Relaxed structures: CrCo8

In CrCo8, one Co atom in 24 (next to 11 Co and 1 Cr) was replaced by Al, Fe or Rh. All runs used one cell of 27 atoms, in which the atoms and the lattice relaxed.

Al substituting for Co (next to 11 Co and 1 Cr) in CrCo8 (I4/mmm), 1 in 24, spin-polarized, relaxed in r2SCAN (doubtful):
{"group": "Imm2", "cell": {"a": 7.529, "b": 10.677, "c": 7.523}, "sites": [["Al", "2a", 0, 0, 0.6633], ["Co", "2a", 0, 0, 0.3344], ["Co", "4c", 0.1619, 0.5, 0.5007], ["Co", "4c", 0.1662, 0.5, 0.1712], ["Co", "4c", 0.1716, 0.5, 0.8305], ["Co", "4d", 0, 0.3329, 0.3355], ["Co", "4d", 0, 0.333, 0.6641], ["Co", "8e", 0.1654, 0.1703, 0.4972], ["Co", "8e", 0.1685, 0.1693, 0.1696], ["Co", "8e", 0.1719, 0.1706, 0.8319], ["Cr", "2a", 0, 0, 0.0022], ["Cr", "4d", 0, 0.3321, 0.0005]]}

Al substituting for Co (next to 11 Co and 1 Cr) in CrCo8 (I4/mmm), 1 in 24, spin-polarized, relaxed in PBEsol (doubtful):
{"group": "Imm2", "cell": {"a": 7.365, "b": 10.384, "c": 7.376}, "sites": [["Al", "2a", 0, 0, 0.6608], ["Co", "2a", 0, 0, 0.3283], ["Co", "4c", 0.1608, 0.5, 0.1664], ["Co", "4c", 0.1671, 0.5, 0.4999], ["Co", "4c", 0.1671, 0.5, 0.8344], ["Co", "4d", 0, 0.3326, 0.6672], ["Co", "4d", 0, 0.3337, 0.3331], ["Co", "8e", 0.1663, 0.1675, 0.1666], ["Co", "8e", 0.1688, 0.1675, 0.8359], ["Co", "8e", 0.1695, 0.1704, 0.4964], ["Cr", "2a", 0, 0, 0.0134], ["Cr", "4d", 0, 0.3326, 0.0002]]}

Fe substituting for Co (next to 11 Co and 1 Cr) in CrCo8 (I4/mmm), 1 in 24, spin-polarized, relaxed in PBEsol (doubtful):
{"group": "Imm2", "cell": {"a": 7.349, "b": 10.397, "c": 7.349}, "sites": [["Co", "2a", 0, 0, 0.6671], ["Co", "4c", 0.1657, 0.5, 0.8335], ["Co", "4c", 0.1668, 0.5, 0.5005], ["Co", "4c", 0.167, 0.5, 0.1664], ["Co", "4d", 0, 0.333, 0.3336], ["Co", "4d", 0, 0.3332, 0.6667], ["Co", "8e", 0.1664, 0.1668, 0.8333], ["Co", "8e", 0.1671, 0.1671, 0.5004], ["Co", "8e", 0.1671, 0.1673, 0.1662], ["Cr", "2a", 0, 0, 0.9993], ["Cr", "4d", 0, 0.3332, 0.9996], ["Fe", "2a", 0, 0, 0.3333]]}

Rh substituting for Co (next to 11 Co and 1 Cr) in CrCo8 (I4/mmm), 1 in 24, spin-polarized, relaxed in PBEsol (doubtful):
{"group": "Imm2", "cell": {"a": 7.374, "b": 10.437, "c": 7.378}, "sites": [["Co", "2a", 0, 0, 0.3285], ["Co", "4c", 0.1625, 0.5, 0.1663], ["Co", "4c", 0.1665, 0.5, 0.4996], ["Co", "4c", 0.1667, 0.5, 0.8327], ["Co", "4d", 0, 0.3332, 0.3336], ["Co", "4d", 0, 0.3336, 0.6661], ["Co", "8e", 0.1666, 0.1666, 0.1666], ["Co", "8e", 0.1687, 0.1685, 0.498], ["Co", "8e", 0.1688, 0.1698, 0.836], ["Cr", "2a", 0, 0, 0.003], ["Cr", "4d", 0, 0.3339, 0.0003], ["Rh", "2a", 0, 0, 0.6686]]}
